Tetragonal SrLaCu2Ga12 from first principles

SrLaCu2Ga12 was derived from SrCuGa6 (P4/mmm) by replacing 50% of the Sr by La in an ordered pattern.

VASP relaxed the cell in r2SCAN, with PBE PAW potentials (Cu, Ga_d, Sr_sv, La), a 500 eV cutoff, Gaussian smearing of 0.1 eV. A copy was also relaxed with the machine-learned potential SevenNet-l3i5.

Computing times, on virtual CPUs of a shared Intel Xeon server
Method | k-points | One run
r2SCAN (VASP) | 5×5×5 | not given
r2SCAN (GPAW) | 5×5×5 | 12 min on 8 CPUs
SevenNet-l3i5 | n/a | under 1 s on 1 CPU
One run is the wall time to compute the 16-atom cell from scratch, at fixed geometry with those k-points, plus any analysis of its bands, orbitals and charges, which differs between methods.

The density of states is a broadened average over interpolated bands, and can be 20% or more from the value at the Fermi level itself.

data_SrLaCu2Ga12
_symmetry_space_group_name_H-M 'I4/mmm'
_symmetry_Int_Tables_number 139
_cell_length_a 6.227
_cell_length_b 6.227
_cell_length_c 15.465
_cell_angle_alpha 90
_cell_angle_beta 90
_cell_angle_gamma 90
loop_
_atom_site_label
_atom_site_fract_x
_atom_site_fract_y
_atom_site_fract_z
Cu1 0 0 0.2486
Ga1 0 0.5 0.0792
Ga2 0.2511 0.2511 0.1667
La1 0 0 0
Sr1 0 0 0.5

Formation energy (eV/atom): r2SCAN gives −0.387, SevenNet-l3i5 gives −0.345
Volume per atom (Å³): r2SCAN gives 18.74, SevenNet-l3i5 gives 19.36
Bulk modulus (GPa): SevenNet-l3i5 gives 64
Density of states within 0.4 eV of E_F (states/eV per atom): r2SCAN gives 0.24

It has no band gap in r2SCAN, and the states at the Fermi level are mainly Ga p and Ga s.

At 0 K, SevenNet-l3i5 finds no imaginary vibration in a supercell of 64 atoms.